Computed properties of Fe3MnNi8 (C2/m)

This crystal was derived from Fe3CoNi8 (C2/m; itself made from Ni3Fe by substitution) by replacing Co by Mn.

Method
Structure relaxed by PBEsol in the program VASP. Also run on that structure: all-electron LDA (FLEUR). Relaxed separately: the machine-learned potential MACE-MPA-0.

Computing times, on virtual CPUs of a shared Intel Xeon server
Method | k-points | One run
PBEsol (VASP) | 7×7×5 | not given
LDA (FLEUR) | 7×7×5 | 26 min on 6 CPUs
MACE-MPA-0 | n/a | under 1 s on 1 CPU
One run is the wall time to compute the 12-atom cell from scratch, at fixed geometry with those k-points, plus any analysis of its bands, orbitals and charges, which differs between methods.

The formation energy's elemental references include antiferromagnetic fcc Mn. The density of states is a broadened average over interpolated bands, and can be 20% or more from the value at the Fermi level itself. The spins were started parallel, and another order may lie lower.

Structure
data_Fe3MnNi8
_symmetry_space_group_name_H-M 'C2/m'
_symmetry_Int_Tables_number 12
_cell_length_a 8.573
_cell_length_b 4.953
_cell_length_c 6.077
_cell_angle_alpha 90
_cell_angle_beta 90.32
_cell_angle_gamma 90
loop_
_atom_site_label
_atom_site_fract_x
_atom_site_fract_y
_atom_site_fract_z
Fe1 0.171 0 0.6605
Fe2 0 0.5 0
Mn1 0 0 0
Ni1 0.081 0.2521 0.3345
Ni2 0.3324 0 0.3292
Ni3 0.25 0.25 0

Stability
At 0 K, MACE-MPA-0 finds no imaginary vibration in a supercell of 48 atoms.

Properties
Property | Method and value
Formation energy (eV/atom) | PBEsol gives −0.037, MACE-MPA-0 gives −0.064
Spin moment per atom (μB) | PBEsol gives 1.34, LDA gives 1.26
Volume per atom (Å³) | PBEsol gives 10.75, MACE-MPA-0 gives 11.32
Bulk modulus (GPa) | MACE-MPA-0 gives 190
Density of states within 0.4 eV of E_F (states/eV per atom) | PBEsol gives 0.96, LDA gives 1.13

It has no band gap in PBEsol, and the states at the Fermi level are mainly Ni d and Fe d.